Computed properties of BaBiS2F (P4/nmm)

BaBiS2F was built from SrBiS2F (P4/nmm) by replacing Sr by Ba.

Method
PBE+D3(BJ): plane-wave DFT (our DFT code), gave the structure
PBE0@PBE: hybrid DFT (GPAW), at the PBE+D3(BJ) geometry
PET-MAD-S 1.6+D3(BJ): machine-learned potential, relaxed for itself

Computing times, on virtual CPUs of a shared Intel Xeon (Granite Rapids) server
Method | k-points | One run
PBE+D3(BJ) (our DFT code) | 7×7×2 | 25 s on 1 CPU
r2SCAN+D4 (VASP) | 7×7×2 | not given
PBE0@PBE (GPAW) | 4×4×1 | not given
PET-MAD-S 1.6+D3(BJ) | n/a | under 1 s on 1 CPU
One run is the wall time to compute the 10-atom cell from scratch, at fixed geometry with those k-points, plus any analysis of its bands, orbitals and charges, which differs between methods.

A machine-learned potential finds that this structure, once disturbed, distorts and gains at least 6 meV per atom. Spin-orbit coupling is left out of the properties listed below, though the crystal holds Bi. The formation energy's elemental references include the S8 molecule. In PBE+D3(BJ), the valence edge lies off the points of symmetry and was only roughly located, which at times puts the hole mass 10% or more off. A review of the runs doubts the band gap, as the k-points may have missed a band edge, or a crossing of bands.

Properties
Property | PBE+D3(BJ) | PBE0@PBE | PET-MAD-S 1.6+D3(BJ)
Band gap (eV) | 0.89 | 1.92 | n/a
Formation energy (eV/atom) | −1.895 | n/a | −2.074
Volume per atom (Å³) | 24.42 | n/a | 24.45
Harmonic-mean hole mass (m_e) | 0.82 | n/a | n/a
Highest TO phonon at Γ (cm⁻¹) | 361 | n/a | 377

In PBE+D3(BJ) the gap is indirect; the valence edge is mainly S p and Bi s; the conduction edge is mainly Bi p.

Stability
At 0 K, PBE+D3(BJ) finds it unstable, with imaginary vibration at the zone centre (down to 96i cm⁻¹).

Structure
The crystal is tetragonal (P4/nmm). Its primitive cell in fractional coordinates:
a, b, c = 4.134, 4.134, 14.287 Å; α, β, γ = 90°, 90°, 90°
F 0 0 0
F 0.5 0.5 0
S 0 0.5 0.6058
S 0.5 0 0.3942
S 0 0.5 0.2038
S 0.5 0 0.7962
Ba 0 0.5 0.887
Ba 0.5 0 0.113
Bi 0 0.5 0.378
Bi 0.5 0 0.622

Ba has 4 F at 2.62 and 4 S at 3.20 Å; Bi has 6 S at 2.49 to 3.26 Å.